Relaxed structures: SnGeO4

In SnGeO4, every Sn atom was replaced by Si or Hf. Each began in the structure of SnGeO4, and the atoms and the lattice relaxed within its symmetry.

SiGeO4 (I-4m2), relaxed in PBE (GPAW):
{"group": "I-4m2", "cell": {"a": 3.651, "c": 8.93}, "sites": [["Ge", "2a", 0, 0, 0], ["O", "4e", 0, 0, 0.2141], ["O", "4f", 0, 0.5, 0.0524], ["Si", "2c", 0, 0.5, 0.25]]}

HfGeO4 (I-4m2), relaxed in PBE (GPAW) (doubtful):
{"group": "I-4m2", "cell": {"a": 3.865, "c": 10.228}, "sites": [["Ge", "2a", 0, 0, 0], ["Hf", "2c", 0, 0.5, 0.25], ["O", "4e", 0, 0, 0.1867], ["O", "4f", 0, 0.5, 0.0386]]}
